Relaxed structures: MnOsSi2

Hydrostatic pressure was applied to MnOsSi2. The atoms and the lattice relaxed at each pressure.

MnOsSi2 (P21), spin-polarized, relaxed in PBEsol (VASP):
{"group": "P2_1", "cell": {"a": 4.601, "b": 4.635, "c": 4.602, "beta": 90.18}, "sites": [["Mn", "2a", 0.1351, 0.4981, 0.1145], ["Os", "2a", 0.3614, 0.2291, 0.6193], ["Si", "2a", 0.1504, 0.7058, 0.6018], ["Si", "2a", 0.326, 0.0175, 0.0913]]}

MnOsSi2 (P21), at 3 GPa, spin-polarized, relaxed in PBEsol (VASP):
{"group": "P2_1", "cell": {"a": 4.583, "b": 4.616, "c": 4.583, "beta": 90.13}, "sites": [["Mn", "2a", 0.1141, 0.5011, 0.136], ["Os", "2a", 0.3814, 0.2714, 0.639], ["Si", "2a", 0.0914, 0.983, 0.3258], ["Si", "2a", 0.3976, 0.794, 0.8501]]}

MnOsSi2 (P21), at 6 GPa, spin-polarized, relaxed in PBEsol (VASP):
{"group": "P2_1", "cell": {"a": 4.564, "b": 4.599, "c": 4.566, "beta": 90.08}, "sites": [["Mn", "2a", 0.1136, 0.5004, 0.1368], ["Os", "2a", 0.382, 0.2719, 0.6395], ["Si", "2a", 0.0914, 0.9834, 0.3256], ["Si", "2a", 0.3971, 0.7938, 0.8506]]}

MnOsSi2 (P21), at 12 GPa, spin-polarized, relaxed in PBEsol (VASP):
{"group": "P2_1", "cell": {"a": 4.53, "b": 4.568, "c": 4.534, "beta": 90.02}, "sites": [["Mn", "2a", 0.1129, 0.0008, 0.8616], ["Os", "2a", 0.3831, 0.2273, 0.3598], ["Si", "2a", 0.0915, 0.5158, 0.675], ["Si", "2a", 0.3961, 0.7066, 0.1487]]}
